Relaxed structures: La2Ni3IrSn4

One point defect at a time was put into La2Ni3IrSn4: Sn vacancy (site 1 of 3); La vacancy. The perfect cell has 30 atoms. Its lattice was held, and the atoms relaxed.

La2Ni3IrSn4 (P-4m2), relaxed in r2SCAN:
{"group": "P-4m2", "cell": {"a": 4.473, "c": 10.346}, "sites": [["Ir", "1b", 0.5, 0.5, 0], ["La", "2g", 0, 0.5, 0.7553], ["Ni", "1a", 0, 0, 0], ["Ni", "2g", 0, 0.5, 0.3759], ["Sn", "1c", 0.5, 0.5, 0.5], ["Sn", "1d", 0, 0, 0.5], ["Sn", "2g", 0, 0.5, 0.1324]]}

La2Ni3IrSn4 (P-4m2), relaxed in PBEsol:
{"group": "P-4m2", "cell": {"a": 4.441, "c": 10.238}, "sites": [["Ir", "1b", 0.5, 0.5, 0], ["La", "2g", 0, 0.5, 0.7556], ["Ni", "1a", 0, 0, 0], ["Ni", "2g", 0, 0.5, 0.3765], ["Sn", "1c", 0.5, 0.5, 0.5], ["Sn", "1d", 0, 0, 0.5], ["Sn", "2g", 0, 0.5, 0.1338]]}

A neutral Sn vacancy (site 1 of 3) in La2Ni3IrSn4 (P-4m2), 30-atom cell, relaxed in r2SCAN:
{"group": "C222", "cell": {"a": 6.325, "b": 18.976, "c": 10.346}, "sites": [["Ir", "2a", 0, 0, 0], ["Ir", "4g", 0, 0.3368, 0], ["La", "4k", 0.25, 0.25, 0.2428], ["La", "8l", 0.2492, 0.4171, 0.7485], ["Ni", "2b", 0, 0.5, 0], ["Ni", "4g", 0, 0.1637, 0], ["Ni", "4k", 0.25, 0.25, 0.6276], ["Ni", "8l", 0.2444, 0.4158, 0.3777], ["Sn", "2c", 0, 0.5, 0.5], ["Sn", "4h", 0, 0.1631, 0.5], ["Sn", "4h", 0, 0.3295, 0.5], ["Sn", "4k", 0.25, 0.25, 0.8718], ["Sn", "8l", 0.2484, 0.0819, 0.1356]]}

A neutral Sn vacancy (site 1 of 3) in La2Ni3IrSn4 (P-4m2), 30-atom cell, relaxed in PBEsol:
{"group": "C222", "cell": {"a": 6.281, "b": 18.841, "c": 10.238}, "sites": [["Ir", "2a", 0, 0, 0], ["Ir", "4g", 0, 0.3376, 0], ["La", "4k", 0.25, 0.25, 0.2418], ["La", "8l", 0.2498, 0.0831, 0.7491], ["Ni", "2b", 0, 0.5, 0], ["Ni", "4g", 0, 0.1624, 0], ["Ni", "4k", 0.25, 0.25, 0.6277], ["Ni", "8l", 0.2496, 0.4173, 0.3803], ["Sn", "2c", 0, 0.5, 0.5], ["Sn", "4h", 0, 0.164, 0.5], ["Sn", "4h", 0, 0.3304, 0.5], ["Sn", "4k", 0.25, 0.25, 0.872], ["Sn", "8l", 0.249, 0.0816, 0.1381]]}

A neutral La vacancy in La2Ni3IrSn4 (P-4m2), 30-atom cell, relaxed in r2SCAN:
29
Lattice="-4.4728 -4.4728 0 -8.9455 4.4728 0 0 0 -10.3459" pbc="T T T"
Ir -6.709 -2.236 -10.298
Ni -4.473 0 -10.338
Ir -11.159 2.065 -10.342
Ir -6.732 2.407 -10.342
Sn -2.11 -0.131 -9.046
Sn -6.835 0.131 -9.046
Sn -11.182 0 -8.74
La -4.535 -2.165 -7.847
La -4.411 2.165 -7.847
Ni -6.644 -0.048 -6.513
Ni -2.301 0.048 -6.513
Ni -11.182 0 -6.296
Sn -2.231 -2.188 -5.219
Sn -8.89 0.018 -5.247
Sn -0.055 -0.018 -5.247
Sn -6.715 2.188 -5.219
Sn -6.709 -2.236 -5.147
Sn -4.473 0 -5.137
Ni -4.474 -2.252 -3.855
Ni -8.945 -2.221 -3.855
Ni -8.946 2.236 -3.896
La -11.182 0 -2.653
La -6.716 0.003 -2.504
La -2.229 -0.003 -2.504
Sn -8.946 2.236 -1.385
Sn -4.454 -2.237 -1.328
Sn -4.491 2.237 -1.328
Ni -13.228 -0.027 -0.013
Ni -9.136 0.027 -0.013

A neutral La vacancy in La2Ni3IrSn4 (P-4m2), 30-atom cell, relaxed in PBEsol:
29
Lattice="-4.4413 -4.4413 0 -8.8821 4.4408 0 0 0 -10.2378" pbc="T T T"
Ir -6.662 -2.221 -10.179
Ni -4.441 0 -10.219
Sn -2.068 -0.163 -8.97
Sn -6.815 0.162 -8.97
Sn -11.103 0 -8.57
La -4.524 -2.133 -7.787
La -4.358 2.132 -7.787
Ni -6.586 -0.061 -6.468
Ni -2.297 0.061 -6.468
Ni -11.103 0 -6.166
Sn -2.224 -2.155 -5.164
Sn -8.81 0.008 -5.191
Sn -0.072 -0.009 -5.191
Sn -6.658 2.155 -5.164
Sn -6.662 -2.221 -5.09
Sn -4.441 0 -5.08
Ni -8.882 2.22 -3.873
Ni -8.878 -2.207 -3.816
Ni -4.445 -2.234 -3.816
La -11.103 0 -2.637
La -6.67 0.001 -2.455
La -2.212 -0.002 -2.455
Sn -8.882 2.22 -1.393
Sn -4.422 -2.216 -1.322
Sn -4.461 2.215 -1.322
Ni -13.094 -0.023 -0.02
Ni -9.112 0.022 -0.02
Ir -11.074 1.997 -0.002
Ir -6.69 2.443 -0.002
